Relaxed structures: YZnAsO

Films of YZnAsO with (100) faces were cut to different thicknesses. Each has the bulk's composition, and bare surfaces. Indices refer to the conventional cell of the ordered crystal (P4/nmm). The in-plane lattice was held at the bulk's, and all atoms relaxed.

The (100) surface of YZnAsO (P4/nmm), 5.9 Å film, relaxed in PBE (VASP):
12
Lattice="3.9653 0 0 0 8.938 0 0 0 16.9653" pbc="T T F"
As 1.983 5.951 6.24
O 0 0.143 6.576
Y 1.983 1.005 6.749
Zn 0 4.657 6.672
As 0 2.765 8.483
Zn 1.983 4.74 8.483
Y 0 7.684 8.483
O 1.983 8.706 8.483
Y 1.983 1.005 10.216
Zn 0 4.657 10.293
O 0 0.143 10.389
As 1.983 5.951 10.726

The (100) surface of YZnAsO (P4/nmm), 7.9 Å film, relaxed in PBE (VASP):
16
Lattice="3.9653 0 0 0 8.938 0 0 0 18.9479" pbc="T T F"
As 1.983 6.246 6.403
O 0 0.376 6.553
Zn 0 4.904 6.637
Y 1.983 1.264 6.84
As 0 2.969 8.334
Y 0 7.92 8.293
Zn 1.983 4.67 8.442
O 1.983 0.029 8.55
O 0 8.909 10.398
Zn 0 4.268 10.506
As 1.983 5.969 10.614
Y 1.983 1.018 10.655
Y 0 7.674 12.108
Zn 1.983 4.034 12.311
O 1.983 8.562 12.395
As 0 2.692 12.545
